Relaxed structures: LaY2ScP4

One point defect at a time was put into LaY2ScP4: Sc vacancy; Sc interstitial. The perfect cell has 32 atoms. Its lattice was held, and the atoms relaxed.

LaY2ScP4 (P2/m), relaxed in r2SCAN+SOC:
{"group": "P2/m", "cell": {"a": 6.979, "b": 4.038, "c": 6.99, "beta": 109.39}, "sites": [["La", "1a", 0, 0, 0], ["P", "2m", 0.2639, 0, 0.7548], ["P", "2n", 0.2645, 0.5, 0.2548], ["Sc", "1e", 0.5, 0.5, 0], ["Y", "1f", 0, 0.5, 0.5], ["Y", "1g", 0.5, 0, 0.5]]}

A neutral Sc vacancy in LaY2ScP4 (P2/m), 32-atom cell, relaxed in r2SCAN:
{"group": "C2/m", "cell": {"a": 16.146, "b": 8.076, "c": 11.401, "beta": 90.09}, "sites": [["La", "8j", 0.1216, 0.2485, 0.2459], ["P", "4i", 0.0068, 0.5, 0.7541], ["P", "4i", 0.0081, 0, 0.7404], ["P", "4i", 0.2461, 0, 0.7432], ["P", "4i", 0.2481, 0.5, 0.7431], ["P", "8j", 0.1261, 0.2719, 0.9923], ["P", "8j", 0.1306, 0.2532, 0.5023], ["Sc", "2b", 0, 0.5, 0], ["Sc", "4i", 0.2494, 0.5, 0.5001], ["Y", "2c", 0, 0, 0.5], ["Y", "2d", 0, 0.5, 0.5], ["Y", "4i", 0.2415, 0, 0.9984], ["Y", "8j", 0.1267, 0.2498, 0.7482]]}

A neutral Sc vacancy in LaY2ScP4 (P2/m), 32-atom cell, relaxed in PBEsol:
{"group": "C2/m", "cell": {"a": 15.917, "b": 7.959, "c": 11.237, "beta": 90.13}, "sites": [["La", "8j", 0.1213, 0.2487, 0.2459], ["P", "4i", 0.0073, 0.5, 0.7548], ["P", "4i", 0.0087, 0, 0.7422], ["P", "4i", 0.2467, 0, 0.7432], ["P", "4i", 0.2485, 0.5, 0.7434], ["P", "8j", 0.1252, 0.2702, 0.9919], ["P", "8j", 0.1307, 0.2528, 0.5018], ["Sc", "2b", 0, 0.5, 0], ["Sc", "4i", 0.2494, 0.5, 0.5002], ["Y", "2c", 0, 0, 0.5], ["Y", "2d", 0, 0.5, 0.5], ["Y", "4i", 0.242, 0, 0.9985], ["Y", "8j", 0.1274, 0.2501, 0.7474]]}

A neutral Sc vacancy in LaY2ScP4 (P2/m), 32-atom cell, relaxed in r2SCAN+SOC:
{"group": "C2/m", "cell": {"a": 16.145, "b": 8.075, "c": 11.4, "beta": 90.09}, "sites": [["La", "8j", 0.1217, 0.2485, 0.246], ["P", "4i", 0.0067, 0.5, 0.7541], ["P", "4i", 0.008, 0, 0.7404], ["P", "4i", 0.2461, 0, 0.7431], ["P", "4i", 0.2481, 0.5, 0.7431], ["P", "8j", 0.1261, 0.2716, 0.9924], ["P", "8j", 0.1306, 0.2532, 0.5024], ["Sc", "2b", 0, 0.5, 0], ["Sc", "4i", 0.2494, 0.5, 0.5001], ["Y", "2c", 0, 0, 0.5], ["Y", "2d", 0, 0.5, 0.5], ["Y", "4i", 0.2417, 0, 0.9985], ["Y", "8j", 0.1267, 0.2498, 0.7483]]}

A neutral Sc interstitial in LaY2ScP4 (P2/m), 32-atom cell, relaxed in r2SCAN:
33
Lattice="0 -8.076 0 4.6595 -4.038 6.5927 -9.2997 0 6.5945" pbc="T T T"
La -0.009 -8.076 0.036
Y -4.591 -8.076 3.326
Y -1.063 -6.076 3.303
Y -1.063 -2 3.303
Y 2.364 -8.076 3.382
P -3.51 -6.026 4.916
P -6.846 -4.038 4.896
P -3.51 -2.05 4.916
P -6.879 -8.076 4.993
P 0.132 -8.076 5.011
P 0.247 -4.038 4.951
Sc -4.647 -4.038 5.87
Sc 1.306 -10.08 6.568
La -2.269 -8.076 6.618
Sc 1.306 -6.072 6.568
La -9.178 -4.038 6.597
La -1.913 -4.038 6.638
Sc -5.964 -6.406 6.81
Sc -5.964 -1.67 6.81
P 2.409 -8.076 8.162
P -0.987 -10.095 8.286
P -4.661 -8.076 8.319
P -8.025 -6.076 8.339
P -0.987 -6.057 8.286
P -4.621 -4.038 8.301
P 2.299 -4.038 8.262
P -8.025 -2 8.339
Y 0.176 -8.076 9.588
Y -3.423 -10.109 9.919
Y -3.423 -6.043 9.919
Y -6.88 -4.038 9.901
P -5.812 -10.091 11.526
P -5.812 -6.061 11.526

A neutral Sc interstitial in LaY2ScP4 (P2/m), 32-atom cell, relaxed in PBEsol:
33
Lattice="0 -7.9591 0 4.5912 -3.9795 6.5007 -9.1638 0 6.5028" pbc="T T T"
La -0.003 -7.959 0.038
Y -4.53 -7.959 3.273
Y 2.33 -7.959 3.334
Y -1.053 -5.986 3.261
Y -1.053 -1.973 3.261
P -3.459 -5.955 4.84
P -6.746 -3.98 4.823
P -3.459 -2.004 4.84
P 3.437 -9.944 4.866
P -6.78 -7.959 4.92
P 0.13 -7.959 4.947
P 3.437 -5.974 4.866
P 0.243 -3.98 4.888
Sc -4.567 -3.98 5.794
Sc 1.278 -9.936 6.483
La -2.24 -7.959 6.53
Sc 1.278 -5.982 6.483
La -9.035 -3.98 6.503
La -1.913 -3.98 6.535
Sc -5.864 -6.297 6.706
Sc -5.864 -1.662 6.706
P 2.378 -7.959 8.043
P 2.263 -3.98 8.14
P -0.972 -9.951 8.165
P -4.59 -7.959 8.206
P -7.908 -5.987 8.225
P -0.972 -5.967 8.165
P -4.555 -3.98 8.202
P -7.908 -1.972 8.225
Y 0.176 -7.959 9.467
Y -3.369 -9.962 9.778
Y -3.369 -5.956 9.778
Y -6.78 -3.98 9.765

A neutral Sc interstitial in LaY2ScP4 (P2/m), 32-atom cell, relaxed in r2SCAN+SOC:
33
Lattice="0 -8.0753 0 4.6591 -4.0377 6.5923 -9.2991 0 6.5942" pbc="T T T"
La -0.009 -8.075 0.036
Y -4.591 -8.075 3.326
Y -1.063 -6.075 3.303
Y -1.063 -2 3.303
Y 2.364 -8.075 3.382
P -3.509 -6.025 4.916
P -6.846 -4.038 4.895
P 0.247 -4.038 4.95
P -3.509 -2.05 4.916
P -6.879 -8.075 4.993
P 0.132 -8.075 5.011
Sc -4.648 -4.038 5.87
Sc 1.305 -10.079 6.568
La -2.269 -8.075 6.617
Sc 1.305 -6.072 6.568
La -9.177 -4.038 6.597
La -1.913 -4.038 6.637
Sc -5.964 -6.406 6.81
Sc -5.964 -1.67 6.81
P 2.409 -8.075 8.162
P -0.987 -10.094 8.286
P -4.66 -8.075 8.319
P -8.024 -6.075 8.339
P -0.987 -6.057 8.286
P -4.62 -4.038 8.301
P 2.299 -4.038 8.262
P -8.024 -2 8.339
Y 0.176 -8.075 9.588
Y -3.423 -10.108 9.919
Y -3.423 -6.043 9.919
Y -6.88 -4.038 9.9
P -5.811 -10.09 11.525
P -5.811 -6.061 11.525
